Relaxed structures: Na3P

One point defect at a time was put into Na3P: Na vacancy (9-fold site); P vacancy. The perfect cell has 24 atoms. Its lattice was held, and the atoms relaxed.

A neutral Na vacancy (9-fold site) in Na3P (P63/mmc), 24-atom cell, spin-polarized, relaxed in r2SCAN (VASP):
{"group": "P-62m", "cell": {"a": 8.517, "c": 8.761}, "sites": [["Na", "1b", 0, 0, 0.5], ["Na", "2c", "1/3", "2/3", 0], ["Na", "2d", "1/3", "2/3", 0.5], ["Na", "6i", 0, 0.359, 0.3286], ["Na", "6i", 0, 0.7197, 0.1676], ["P", "3f", 0, 0.3333, 0], ["P", "3g", 0, 0.6687, 0.5]]}

A neutral Na vacancy (9-fold site) in Na3P (P63/mmc), 24-atom cell, spin-polarized, relaxed in PBEsol (VASP):
{"group": "P-62m", "cell": {"a": 8.514, "c": 8.75}, "sites": [["Na", "1a", 0, 0, 0], ["Na", "2c", "1/3", "2/3", 0], ["Na", "2d", "1/3", "2/3", 0.5], ["Na", "6i", 0, 0.3621, 0.1734], ["Na", "6i", 0, 0.7228, 0.3324], ["P", "3f", 0, 0.6689, 0], ["P", "3g", 0, 0.3329, 0.5]]}

A neutral Na vacancy (9-fold site) in Na3P (P63/mmc), 24-atom cell, spin-polarized, relaxed in BLYP (SIESTA):
{"group": "P-62m", "cell": {"a": 8.706, "c": 8.935}, "sites": [["Na", "1a", 0, 0, 0], ["Na", "2c", "1/3", "2/3", 0], ["Na", "2d", "1/3", "2/3", 0.5], ["Na", "6i", 0, 0.2739, 0.3319], ["Na", "6i", 0, 0.6351, 0.1743], ["P", "3f", 0, 0.3317, 0], ["P", "3g", 0, 0.6684, 0.5]]}

A neutral P vacancy in Na3P (P63/mmc), 24-atom cell, relaxed in r2SCAN (VASP):
{"group": "P-62m", "cell": {"a": 8.517, "c": 8.761}, "sites": [["Na", "2e", 0, 0, 0.3241], ["Na", "3f", 0, 0.701, 0], ["Na", "3g", 0, 0.6741, 0.5], ["Na", "4h", "1/3", "2/3", 0.3368], ["Na", "6i", 0, 0.375, 0.175], ["P", "2c", "1/3", "2/3", 0], ["P", "3g", 0, 0.3383, 0.5]]}

A neutral P vacancy in Na3P (P63/mmc), 24-atom cell, relaxed in PBEsol (VASP):
{"group": "P-62m", "cell": {"a": 8.514, "c": 8.75}, "sites": [["Na", "2e", 0, 0, 0.1785], ["Na", "3f", 0, 0.6739, 0], ["Na", "3g", 0, 0.7025, 0.5], ["Na", "4h", "1/3", "2/3", 0.1644], ["Na", "6i", 0, 0.3748, 0.3251], ["P", "2d", "1/3", "2/3", 0.5], ["P", "3f", 0, 0.3379, 0]]}

A neutral P vacancy in Na3P (P63/mmc), 24-atom cell, relaxed in BLYP (SIESTA):
{"group": "P-62m", "cell": {"a": 8.706, "c": 8.935}, "sites": [["Na", "2e", 0, 0, 0.1798], ["Na", "3f", 0, 0.3252, 0], ["Na", "3g", 0, 0.2914, 0.5], ["Na", "4h", "1/3", "2/3", 0.1651], ["Na", "6i", 0, 0.6239, 0.3254], ["P", "2d", "1/3", "2/3", 0.5], ["P", "3f", 0, 0.6614, 0]]}
